Relaxed structures: ZrTi3O8

In ZrTi3O8, every Ti atom was replaced by Ge or Hf. Each began in the structure of ZrTi3O8, and the atoms and the lattice relaxed within its symmetry.

ZrGe3O8 (Cm), relaxed in PBEsol (VASP):
{"group": "Cm", "cell": {"a": 10.341, "b": 3.785, "c": 7.546, "beta": 110.95}, "sites": [["Ge", "2a", 0.0092, 0, 0.5009], ["Ge", "2a", 0.2377, 0, 0.8681], ["Ge", "2a", 0.2629, 0, 0.3811], ["O", "2a", 0.045, 0, 0.7633], ["O", "2a", 0.0615, 0, 0.2894], ["O", "2a", 0.2098, 0, 0.6041], ["O", "2a", 0.2117, 0, 0.1082], ["O", "2a", 0.2712, 0.5, 0.8885], ["O", "2a", 0.3095, 0.5, 0.4019], ["O", "2a", 0.4288, 0, 0.9662], ["O", "2a", 0.4605, 0, 0.4773], ["Zr", "2a", 0.4923, 0.5, 0.0012]]}

ZrHf3O8 (Cm), held on the lattice of ZrTi3O8, relaxed in PBEsol (VASP):
{"group": "Cm", "cell": {"a": 10.567, "b": 3.838, "c": 7.649, "beta": 110.89}, "sites": [["Hf", "2a", 0.2497, 0, 0.8742], ["Hf", "2a", 0.2519, 0, 0.3753], ["Hf", "2a", 0.4999, 0.5, 0.501], ["O", "2a", 0.0433, 0, 0.7703], ["O", "2a", 0.0443, 0, 0.2722], ["O", "2a", 0.2076, 0, 0.6045], ["O", "2a", 0.2083, 0, 0.1059], ["O", "2a", 0.2897, 0.5, 0.9225], ["O", "2a", 0.2932, 0.5, 0.4194], ["O", "2a", 0.455, 0, 0.9472], ["O", "2a", 0.4587, 0, 0.4566], ["Zr", "2a", 0.4983, 0.5, 0.0009]]}
